Crystal record: La2CrCu3P4 (P-4m2)

La2CrCu3P4 was derived from La2CrIr3P4 (P-4m2) by replacing Ir by Cu.

We optimised the atoms and lattice with plane-wave r2SCAN in VASP, keeping the symmetry. We then ran LDA+SOC (VASP) on the result. For comparison we relaxed it with PBEsol (Quantum ESPRESSO) and the machine-learned potential MACE-MPA-0.

Computing times, on virtual CPUs of a shared Intel Xeon server
Method | k-points | One run
r2SCAN (VASP) | 7×7×3 | not given
PBEsol (Quantum ESPRESSO) | 7×7×3 | 4.8 min on 8 CPUs
LDA+SOC (VASP) | 7×7×3 | not given
rMGGAC (VASP) | 7×7×3 | not given
MACE-MPA-0 | n/a | under 1 s on 1 CPU
PBEsol+DMFT (w2dynamics) | 8×8×4 | not given
One run is the wall time to compute the 10-atom cell from scratch, at fixed geometry with those k-points, plus any analysis of its bands, orbitals and charges, which differs between methods. DMFT's k-points and times are for primitive cells, which can have fewer atoms, and one run covers its bands and all the iterations of its loop.

In a related crystal, the density of states at E_F still moved on a denser k-mesh. r2SCAN tends to overstate a metal's moments. The formation energy's elemental references include orthorhombic P. The density of states is a broadened average over interpolated bands, and can be 20% or more from the value at the Fermi level itself. The spins were started parallel, and another order may lie lower.

The crystal is tetragonal (P-4m2). Its primitive cell in POSCAR format:
La2CrCu3P4
1.0
4.2807 0 0
0 4.2807 0
0 0 9.4361
P Cr La Cu
4 1 2 3
Direct
0.5 0.5 0.5
0 0 0.5
0 0.5 0.8621
0.5 0 0.1379
0 0 0
0 0.5 0.265
0.5 0 0.735
0.5 0.5 0
0 0.5 0.612
0.5 0 0.388

Formation energy (eV/atom): r2SCAN gives −0.793, PBEsol gives −0.708, MACE-MPA-0 gives −0.673
Spin moment per atom (μB): r2SCAN gives 0.47, PBEsol gives 0.40, LDA+SOC gives 0.41
Volume per atom (Å³): r2SCAN gives 17.29, PBEsol gives 16.42, MACE-MPA-0 gives 17.09
Bulk modulus (GPa): MACE-MPA-0 gives 79
Density of states at E_F (states/eV per atom): r2SCAN gives 0.23, PBEsol gives 0.47, LDA+SOC gives 0.51

It has no band gap in r2SCAN. rMGGAC in the program VASP disagrees on the spin moment per atom, giving 0.01 μB. Dynamical mean-field theory (PBEsol+DMFT in w2dynamics; U = 4.5 eV and J = 0.7 eV on Cr d; a static U of 2 eV on P p; no 4f states) describes the paramagnet at 600 K. Such results depend on U and J, and some true Mott insulators stay metals. The paramagnet is a metal whose carriers scatter off the localised d electrons of Cr, so no mass enhancement is given. It has unscreened d moments of up to 4.0 μB.

At 0 K, MACE-MPA-0 finds no imaginary vibration in a supercell of 40 atoms.